Relaxed structures: TiVN

One point defect at a time was put into TiVN: N vacancy; Ti vacancy. The perfect cell has 27 atoms. Its lattice was held, and the atoms relaxed.

TiVN (P3m1), relaxed in r2SCAN+rVV10:
{"group": "P3m1", "cell": {"a": 2.905, "c": 4.599}, "sites": [["N", "1b", "1/3", "2/3", 0.7408], ["Ti", "1a", 0, 0, 0.0016], ["V", "1c", "2/3", "1/3", 0.4964]]}

A neutral N vacancy in TiVN (P3m1), 27-atom cell, relaxed in r2SCAN:
{"group": "R3m", "cell": {"a": 8.733, "c": 13.824}, "sites": [["N", "3a", 0, 0, 0.0233], ["N", "3a", 0, 0, 0.6931], ["N", "18c", 0.0004, 0.3323, 0.3576], ["Ti", "9b", 0.2193, 0.4385, 0.1147], ["Ti", "9b", 0.2208, 0.1104, 0.1108], ["Ti", "9b", 0.2212, 0.4425, 0.4448], ["V", "9b", 0.1052, 0.5526, 0.9409], ["V", "9b", 0.1073, 0.5537, 0.6104], ["V", "9b", 0.1099, 0.2199, 0.6107]]}

A neutral N vacancy in TiVN (P3m1), 27-atom cell, relaxed in PBEsol:
{"group": "R3m", "cell": {"a": 8.692, "c": 13.722}, "sites": [["N", "3a", 0, 0, 0.3596], ["N", "3a", 0, 0, 0.6895], ["N", "18c", 0.0005, 0.3319, 0.024], ["Ti", "9b", 0.2192, 0.4384, 0.7815], ["Ti", "9b", 0.2207, 0.1103, 0.7767], ["Ti", "9b", 0.2212, 0.4424, 0.1109], ["V", "9b", 0.1058, 0.5529, 0.6078], ["V", "9b", 0.107, 0.5535, 0.2778], ["V", "9b", 0.1098, 0.2197, 0.2783]]}

A neutral N vacancy in TiVN (P3m1), 27-atom cell, relaxed in r2SCAN+rVV10:
{"group": "R3m", "cell": {"a": 8.714, "c": 13.796}, "sites": [["N", "3a", 0, 0, 0.3597], ["N", "3a", 0, 0, 0.69], ["N", "18c", 0.0004, 0.3323, 0.0242], ["Ti", "9b", 0.2194, 0.4387, 0.7815], ["Ti", "9b", 0.2209, 0.1104, 0.7776], ["Ti", "9b", 0.2213, 0.4425, 0.1116], ["V", "9b", 0.1056, 0.5528, 0.6075], ["V", "9b", 0.1074, 0.5537, 0.2769], ["V", "9b", 0.11, 0.2199, 0.2772]]}

A neutral Ti vacancy in TiVN (P3m1), 27-atom cell, relaxed in r2SCAN:
{"group": "R3m", "cell": {"a": 8.733, "c": 13.824}, "sites": [["N", "9b", 0.103, 0.5515, 0.5755], ["N", "9b", 0.1076, 0.5538, 0.9158], ["N", "9b", 0.109, 0.5545, 0.2478], ["Ti", "3a", 0, 0, 0.3357], ["Ti", "3a", 0, 0, 0.6663], ["Ti", "18c", 0.0023, 0.329, 0.9993], ["V", "9b", 0.2139, 0.107, 0.1657], ["V", "9b", 0.2156, 0.1078, 0.8347], ["V", "9b", 0.2217, 0.4434, 0.1666]]}

A neutral Ti vacancy in TiVN (P3m1), 27-atom cell, relaxed in PBEsol:
{"group": "R3m", "cell": {"a": 8.692, "c": 13.722}, "sites": [["N", "9b", 0.1039, 0.5519, 0.5759], ["N", "9b", 0.1076, 0.5538, 0.9155], ["N", "9b", 0.1089, 0.5544, 0.2473], ["Ti", "3a", 0, 0, 0.3353], ["Ti", "3a", 0, 0, 0.6655], ["Ti", "18c", 0.0024, 0.3294, 0.9988], ["V", "9b", 0.2133, 0.1066, 0.1665], ["V", "9b", 0.2155, 0.1077, 0.8352], ["V", "9b", 0.222, 0.444, 0.1673]]}

A neutral Ti vacancy in TiVN (P3m1), 27-atom cell, relaxed in r2SCAN+rVV10:
{"group": "R3m", "cell": {"a": 8.714, "c": 13.796}, "sites": [["N", "9b", 0.1032, 0.5516, 0.5756], ["N", "9b", 0.1076, 0.5538, 0.9159], ["N", "9b", 0.109, 0.5545, 0.2478], ["Ti", "3a", 0, 0, 0.3359], ["Ti", "3a", 0, 0, 0.6664], ["Ti", "18c", 0.0022, 0.3289, 0.9996], ["V", "9b", 0.2139, 0.1069, 0.1655], ["V", "9b", 0.2157, 0.1078, 0.8344], ["V", "9b", 0.2216, 0.4433, 0.1665]]}
